Monoclinic In3GaN3As from first principles

In3GaN3As was built from In4N3As (Cm; itself made from InN by substitution) by replacing 25% of the In by Ga in an ordered pattern.

Method
The geometry is from PBEsol (VASP, 520 eV cutoff) under symmetry constraints. Values from the machine-learned potential PET-OMAD-S follow a separate relaxation.

Computing times, on virtual CPUs of a shared server
Method | k-points | One run
PBEsol (VASP) | 11×7×11 | 3.4 min on 4 CPUs
PET-OMAD-S | n/a | under 1 s on 1 CPU
One run is the wall time to compute the 8-atom cell from scratch, at fixed geometry with those k-points, plus any analysis of its bands, orbitals and charges, which differs between methods.

The density of states is a broadened average over interpolated bands, and can be 20% or more from the value at the Fermi level itself.

Structure
The crystal is monoclinic (Cm). Its primitive cell in extended XYZ format, in Å:
8
Lattice="0 3.536 0 -3.0296 0 5.5487 6.9151 -1.768 0.0732" pbc="T T T"
N 2.163 0 3.666
N 0.173 1.768 1.244
N 3.967 1.768 0.766
As -1.183 0 4.158
Ga 0.926 0 5.268
In 4.028 0 4.724
In 2.127 1.768 2.28
In 5.934 1.768 1.749

Stability
At 0 K, PET-OMAD-S finds no imaginary vibration in a supercell of 32 atoms. In PBEsol it is unstable against its elements.

Properties
Method | Formation energy (eV/atom) | Volume per atom (Å³) | Bulk modulus (GPa) | Density of states within 0.4 eV of E_F (states/eV per atom)
PBEsol | 0.050 | 17.06 | n/a | 0.11
PET-OMAD-S | 0.051 | 17.08 | 98 | n/a

It has no band gap in PBEsol. The tight-binding model GFN1-xTB disagrees on the bulk modulus, giving 65 GPa.